Relaxed structures: CaZn2AsBi

In CaZn2AsBi, a fraction x of the Bi atoms was replaced by P. Every composition used one cell of 15 atoms with 3 of these sites, and the atoms and the lattice relaxed.

CaZn2AsP (P3m1), relaxed in PBE (VASP):
{"group": "P3m1", "cell": {"a": 4.118, "c": 6.939}, "sites": [["As", "1c", "2/3", "1/3", 0.2568], ["Ca", "1a", 0, 0, 0.9939], ["P", "1b", "1/3", "2/3", 0.7374], ["Zn", "1b", "1/3", "2/3", 0.374], ["Zn", "1c", "2/3", "1/3", 0.6379]]}
